Computed properties of AgLi7O4 (P2/m)

AgLi7O4 was derived from AgCu7O4 (P2/m; itself made from Cu2O by substitution) by replacing Cu by Li.

Method
We optimised the atoms and lattice with plane-wave PBEsol in VASP, keeping the symmetry. For comparison we relaxed it with the machine-learned potential MACE-MPA-0.

Computing times, on virtual CPUs of a shared server
Method | k-points | One run
PBEsol (VASP) | 6×5×4 | 2.8 min on 1 CPU
MACE-MPA-0 | n/a | under 1 s on 1 CPU
One run is the wall time to compute the 12-atom cell from scratch, at fixed geometry with those k-points, plus any analysis of its bands, orbitals and charges, which differs between methods.

The cell's proportions changed by 29% as it relaxed. A machine-learned potential finds that this structure, once disturbed, distorts and gains at least 146 meV per atom.

Structure
{"space_group": "P2/m (No. 10)", "abc_angstrom": [4.6, 5.704, 5.665], "angles": [90, 90.43, 90], "sites": [["O", "2m", 0.2578, 0, 0.2458], ["O", "2n", 0.2207, 0.5, 0.7759], ["Li", "4o", 0.0236, 0.2507, 0.2487], ["Li", "1d", 0.5, 0, 0], ["Li", "1g", 0.5, 0, 0.5], ["Li", "1e", 0.5, 0.5, 0], ["Ag", "1h", 0.5, 0.5, 0.5]]}

Stability
At 0 K, MACE-MPA-0 finds it unstable, with imaginary vibration at the zone centre (down to 97i cm⁻¹).

Properties
Property | Method and value
Band gap (eV) | PBEsol gives 2.16
Formation energy (eV/atom) | PBEsol gives −1.432, MACE-MPA-0 gives −1.451
Volume per atom (Å³) | PBEsol gives 12.39, MACE-MPA-0 gives 13.35
Harmonic-mean electron mass (m_e) | PBEsol gives 0.723
Harmonic-mean hole mass (m_e) | PBEsol gives 2.38

In PBEsol the gap is indirect; the valence edge is mainly O p.